Relaxed structures: Ru2O5

In Ru2O5, every Ru atom was replaced by Fe or Os. Each began in the structure of Ru2O5, and the atoms and the lattice relaxed within its symmetry.

Ru2O5 (C2/m), relaxed in PBEsol (our DFT code):
{"group": "C2/m", "cell": {"a": 9.475, "b": 3.832, "c": 5.977, "beta": 125.87}, "sites": [["O", "2a", 0, 0, 0], ["O", "4i", 0.1322, 0, 0.5344], ["O", "4i", 0.1524, 0.5, 0.8805], ["Ru", "4i", 0.0937, 0, 0.8057]]}

Ru2O5 (C2/m), relaxed in TM (VASP):
{"group": "C2/m", "cell": {"a": 9.376, "b": 3.881, "c": 6.058, "beta": 126.38}, "sites": [["O", "2a", 0, 0, 0], ["O", "4i", 0.1393, 0, 0.5427], ["O", "4i", 0.1484, 0.5, 0.8763], ["Ru", "4i", 0.0926, 0, 0.8037]]}

Ru2O5 (C2/m), relaxed in HSE03 (our DFT code):
{"group": "C2/m", "cell": {"a": 9.298, "b": 3.862, "c": 5.917, "beta": 125.48}, "sites": [["O", "2a", 0, 0, 0], ["O", "4i", 0.1363, 0, 0.5424], ["O", "4i", 0.1475, 0.5, 0.8787], ["Ru", "4i", 0.0967, 0, 0.807]]}

Ru2O5 (C2/m), relaxed in HSE06 (our DFT code):
{"group": "C2/m", "cell": {"a": 9.263, "b": 3.863, "c": 5.917, "beta": 125.54}, "sites": [["O", "2a", 0, 0, 0], ["O", "4i", 0.1378, 0, 0.5447], ["O", "4i", 0.146, 0.5, 0.8776], ["Ru", "4i", 0.0969, 0, 0.8068]]}

Fe2O5 (C2/m), spin-polarized, not the ground state, relaxed in r2SCAN (our DFT code) (doubtful):
{"group": "C2/m", "cell": {"a": 8.836, "b": 3.622, "c": 5.861, "beta": 130.03}, "sites": [["Fe", "4i", 0.082, 0, 0.7911], ["O", "2a", 0, 0, 0], ["O", "4i", 0.1383, 0.5, 0.8569], ["O", "4i", 0.1516, 0, 0.5517]]}

Fe2O5 (C2/m), spin-polarized, not the ground state, relaxed in HSE03 (our DFT code) (doubtful):
{"group": "C2/m", "cell": {"a": 8.911, "b": 3.675, "c": 5.897, "beta": 129.25}, "sites": [["Fe", "4i", 0.0861, 0, 0.7929], ["O", "2a", 0, 0, 0], ["O", "4i", 0.1395, 0.5, 0.8652], ["O", "4i", 0.1455, 0, 0.5461]]}

Fe2O5 (C2/m), spin-polarized, not the ground state, relaxed in HSE06 (our DFT code) (doubtful):
{"group": "C2/m", "cell": {"a": 8.916, "b": 3.673, "c": 5.898, "beta": 129.3}, "sites": [["Fe", "4i", 0.0861, 0, 0.793], ["O", "2a", 0, 0, 0], ["O", "4i", 0.1394, 0.5, 0.8654], ["O", "4i", 0.1453, 0, 0.5461]]}

Os2O5 (C2/m), relaxed in TM (VASP):
{"group": "C2/m", "cell": {"a": 9.417, "b": 3.909, "c": 6.168, "beta": 126.73}, "sites": [["O", "2a", 0, 0, 0], ["O", "4i", 0.1407, 0, 0.5474], ["O", "4i", 0.1471, 0.5, 0.8756], ["Os", "4i", 0.0911, 0, 0.8033]]}

Os2O5 (C2/m), relaxed in HSE03 (our DFT code):
{"group": "C2/m", "cell": {"a": 9.362, "b": 3.886, "c": 6.036, "beta": 125.9}, "sites": [["O", "2a", 0, 0, 0], ["O", "4i", 0.1365, 0, 0.5454], ["O", "4i", 0.1469, 0.5, 0.8779], ["Os", "4i", 0.0941, 0, 0.8061]]}

Os2O5 (C2/m), relaxed in HSE06 (our DFT code):
{"group": "C2/m", "cell": {"a": 9.318, "b": 3.887, "c": 6.037, "beta": 125.91}, "sites": [["O", "2a", 0, 0, 0], ["O", "4i", 0.1381, 0, 0.5474], ["O", "4i", 0.1456, 0.5, 0.8767], ["Os", "4i", 0.0941, 0, 0.8056]]}

Fe2O5 (C2/m), held on the lattice of Ru2O5, spin-polarized, relaxed in PBEsol (our DFT code):
{"group": "C2/m", "cell": {"a": 9.475, "b": 3.832, "c": 5.977, "beta": 125.87}, "sites": [["Fe", "4i", 0.0911, 0, 0.7997], ["O", "2a", 0, 0, 0], ["O", "4i", 0.121, 0, 0.5142], ["O", "4i", 0.1592, 0.5, 0.883]]}

Fe2O5 (C2/m), held on the lattice of Ru2O5, spin-polarized, relaxed in r2SCAN (our DFT code):
{"group": "C2/m", "cell": {"a": 9.425, "b": 3.853, "c": 5.99, "beta": 125.92}, "sites": [["Fe", "4i", 0.0932, 0, 0.7986], ["O", "2a", 0, 0, 0], ["O", "4i", 0.1245, 0, 0.5196], ["O", "4i", 0.1555, 0.5, 0.882]]}

Fe2O5 (C2/m), held on the lattice of Ru2O5, spin-polarized, relaxed in HSE03 (our DFT code) (doubtful):
{"group": "C2/m", "cell": {"a": 9.304, "b": 3.862, "c": 5.917, "beta": 125.52}, "sites": [["Fe", "4i", 0.1047, 0, 0.7999], ["O", "2a", 0, 0, 0], ["O", "4i", 0.1239, 0, 0.5152], ["O", "4i", 0.1523, 0.5, 0.8879]]}

Fe2O5 (C2/m), held on the lattice of Ru2O5, spin-polarized, relaxed in HSE06 (our DFT code) (doubtful):
{"group": "C2/m", "cell": {"a": 9.262, "b": 3.864, "c": 5.917, "beta": 125.54}, "sites": [["Fe", "4i", 0.1048, 0, 0.7996], ["O", "2a", 0, 0, 0], ["O", "4i", 0.1246, 0, 0.5159], ["O", "4i", 0.1518, 0.5, 0.8875]]}
